Na2VBiO6 (R3)

This crystal was built from Li2NbBiO6 (R3; itself made from LiNbO3 by substitution) by replacing Nb by V, then replacing Li by Na.

Quantum ESPRESSO relaxed the cell in PBEsol, with PseudoDojo 0.4.1 norm-conserving PBEsol pseudopotentials, cutoffs of 80 Ry for the orbitals and 320 Ry for the density, and Gaussian smearing of 0.02 eV. That geometry also served for mBJ (VASP). A copy was also relaxed with the machine-learned potential PET-MAD-S 1.6.

Computing times, on virtual CPUs of a shared server
Method | k-points | One run
PBEsol (Quantum ESPRESSO) | 6×6×6 | 2.7 min on 6 CPUs
mBJ (VASP) | 6×6×6 | not given
PET-MAD-S 1.6 | n/a | under 1 s on 1 CPU
One run is the wall time to compute the 10-atom cell from scratch, at fixed geometry with those k-points, plus any analysis of its bands, orbitals and charges, which differs between methods.

Spin-orbit coupling is left out of the properties listed below, though the crystal holds Bi.

data_Na2VBiO6
_symmetry_space_group_name_H-M 'R3'
_symmetry_Int_Tables_number 146
_cell_length_a 5.36
_cell_length_b 5.36
_cell_length_c 15.496
_cell_angle_alpha 90
_cell_angle_beta 90
_cell_angle_gamma 120
loop_
_atom_site_label
_atom_site_fract_x
_atom_site_fract_y
_atom_site_fract_z
Na1 0 0 0.3606
Na2 0 0 0.6407
O1 0.2811 0.0185 0.2384
O2 0.3191 0.2562 0.0943
V1 0 0 0.1477
Bi1 0 0 0.8531

At 0 K, local-orbital revPBE in the program SIESTA finds no imaginary vibration at the zone centre.

Band gap (eV): PBEsol gives 1.10, mBJ gives 2.02
Formation energy (eV/atom): PBEsol gives −1.692
Volume per atom (Å³): PBEsol gives 12.85, PET-MAD-S 1.6 gives 12.70
Bulk modulus (GPa): PET-MAD-S 1.6 gives 78
Harmonic-mean electron mass (m_e): PBEsol gives 0.551

In PBEsol the gap is nearly direct; the valence edge is mainly O p; the conduction edge is mainly O p and V d. Local-orbital revPBE in the program SIESTA disagrees on the volume per atom, giving 14.09 Å³.